Relaxed structures: SiS2

In SiS2, a fraction x of the S atoms was replaced by Te. Every composition used one cell of 6 atoms with 4 of these sites, and the atoms and the lattice relaxed.

SiS2 (Ibam), relaxed in optPBE-vdW (VASP):
{"group": "Ibam", "cell": {"a": 5.534, "b": 9.88, "c": 5.603}, "sites": [["S", "8j", 0.2111, 0.1162, 0.5], ["Si", "4a", 0, 0, 0.25]]}

Si2TeS3 (Cm), relaxed in rVV10 (our DFT code):
{"group": "Cm", "cell": {"a": 11.695, "b": 5.775, "c": 5.538, "beta": 117.27}, "sites": [["S", "2a", 0.1156, 0, 0.9109], ["S", "2a", 0.1163, 0.5, 0.3107], ["S", "2a", 0.4026, 0.5, 0.1437], ["Si", "4b", 0.0026, 0.2433, 0.0092], ["Te", "2a", 0.3603, 0, 0.6164]]}

Si2TeS3 (Cm), relaxed in optPBE-vdW (VASP):
{"group": "Cm", "cell": {"a": 11.937, "b": 5.793, "c": 5.705, "beta": 117.4}, "sites": [["S", "2a", 0.1121, 0.5, 0.3016], ["S", "2a", 0.1145, 0, 0.9176], ["S", "2a", 0.4044, 0.5, 0.1371], ["Si", "4b", 0.0026, 0.2432, 0.0083], ["Te", "2a", 0.3639, 0, 0.6269]]}

Si2TeS3 (Cm), relaxed in r2SCAN+D4 (VASP):
{"group": "Cm", "cell": {"a": 11.83, "b": 5.704, "c": 5.638, "beta": 117.53}, "sites": [["S", "2a", 0.1128, 0.5, 0.3019], ["S", "2a", 0.1134, 0, 0.915], ["S", "2a", 0.405, 0.5, 0.1386], ["Si", "4b", 0.0026, 0.243, 0.0086], ["Te", "2a", 0.3635, 0, 0.6273]]}

Si2TeS3 (Cm), relaxed in HSE06+D3 (VASP):
{"group": "Cm", "cell": {"a": 12.17, "b": 5.72, "c": 5.752, "beta": 117.08}, "sites": [["S", "2a", 0.092, 0, 0.8656], ["S", "2a", 0.3888, 0.5, 0.0803], ["S", "2a", 0.3923, 0, 0.7083], ["Si", "4b", 0.4975, 0.257, 0.9925], ["Te", "2a", 0.1319, 0.5, 0.3607]]}

Si2TeS3 (Cm), relaxed in LDA (CP2K):
{"group": "Cm", "cell": {"a": 11.518, "b": 5.661, "c": 5.345, "beta": 117.2}, "sites": [["S", "2a", 0.1139, 0, 0.903], ["S", "2a", 0.1181, 0.5, 0.316], ["S", "2a", 0.4036, 0.5, 0.1497], ["Si", "4b", 0.0029, 0.2431, 0.0098], ["Te", "2a", 0.3587, 0, 0.6116]]}

SiTeS (Ima2), relaxed in rVV10 (our DFT code):
{"group": "Ima2", "cell": {"a": 5.959, "b": 5.82, "c": 10.478}, "sites": [["S", "4b", 0.25, 0.6838, 0.868], ["Si", "4a", 0, 0, 0.256], ["Te", "4b", 0.25, 0.2351, 0.626]]}

SiTeS (Ima2), relaxed in LDA (GPAW):
{"group": "Ima2", "cell": {"a": 5.817, "b": 5.818, "c": 9.817}, "sites": [["S", "4b", 0.25, 0.1887, 0.3721], ["Si", "4a", 0, 0, 0.2558], ["Te", "4b", 0.25, 0.7353, 0.1221]]}

SiTeS (Ima2), relaxed in optPBE-vdW (VASP):
{"group": "Ima2", "cell": {"a": 5.988, "b": 6.027, "c": 10.656}, "sites": [["S", "4b", 0.25, 0.1755, 0.3655], ["Si", "4a", 0, 0, 0.2554], ["Te", "4b", 0.25, 0.744, 0.129]]}

SiTeS (Ima2), relaxed in r2SCAN+D4 (VASP):
{"group": "Ima2", "cell": {"a": 5.894, "b": 5.986, "c": 10.49}, "sites": [["S", "4b", 0.25, 0.1758, 0.3656], ["Si", "4a", 0, 0, 0.2555], ["Te", "4b", 0.25, 0.7452, 0.129]]}

SiTeS (Ima2), relaxed in HSE06+D3 (VASP):
{"group": "Ima2", "cell": {"a": 5.91, "b": 5.96, "c": 11.042}, "sites": [["S", "4b", 0.25, 0.1705, 0.3609], ["Si", "4a", 0, 0, 0.2549], ["Te", "4b", 0.25, 0.7479, 0.1341]]}

Si2Te3S (Cm), relaxed in optPBE-vdW (VASP):
{"group": "Cm", "cell": {"a": 12.034, "b": 6.257, "c": 6.436, "beta": 120.7}, "sites": [["S", "2a", 0.3965, 0, 0.711], ["Si", "4b", 0.4976, 0.2406, 0.9913], ["Te", "2a", 0.1226, 0, 0.8779], ["Te", "2a", 0.1262, 0.5, 0.3565], ["Te", "2a", 0.3597, 0.5, 0.0721]]}

Si2Te3S (Cm), relaxed in r2SCAN+D4 (VASP):
{"group": "Cm", "cell": {"a": 11.821, "b": 6.173, "c": 6.484, "beta": 121.81}, "sites": [["S", "2a", 0.3946, 0, 0.712], ["Si", "4b", 0.4975, 0.2401, 0.9913], ["Te", "2a", 0.1227, 0, 0.8825], ["Te", "2a", 0.128, 0.5, 0.354], ["Te", "2a", 0.3596, 0.5, 0.0689]]}

Si2Te3S (Cm), relaxed in LDA (CP2K):
{"group": "Cm", "cell": {"a": 11.337, "b": 6.112, "c": 6.383, "beta": 123.38}, "sites": [["S", "2a", 0.3874, 0, 0.6997], ["Si", "4b", 0.4972, 0.241, 0.9899], ["Te", "2a", 0.1257, 0, 0.8759], ["Te", "2a", 0.1352, 0.5, 0.3662], ["Te", "2a", 0.3573, 0.5, 0.0783]]}

SiTe2 (Ibam), relaxed in rVV10 (our DFT code):
{"group": "Ibam", "cell": {"a": 6.679, "b": 9.561, "c": 6.497}, "sites": [["Si", "4a", 0, 0, 0.25], ["Te", "8j", 0.2273, 0.1342, 0]]}

SiTe2 (Ibam), relaxed in optPBE-vdW (VASP):
{"group": "Ibam", "cell": {"a": 6.813, "b": 9.84, "c": 6.536}, "sites": [["Si", "4a", 0, 0, 0.25], ["Te", "8j", 0.2201, 0.1304, 0.5]]}

SiTe2 (Ibam), relaxed in r2SCAN+D4 (VASP):
{"group": "Ibam", "cell": {"a": 6.826, "b": 9.597, "c": 6.449}, "sites": [["Si", "4a", 0, 0, 0.25], ["Te", "8j", 0.2163, 0.1314, 0]]}
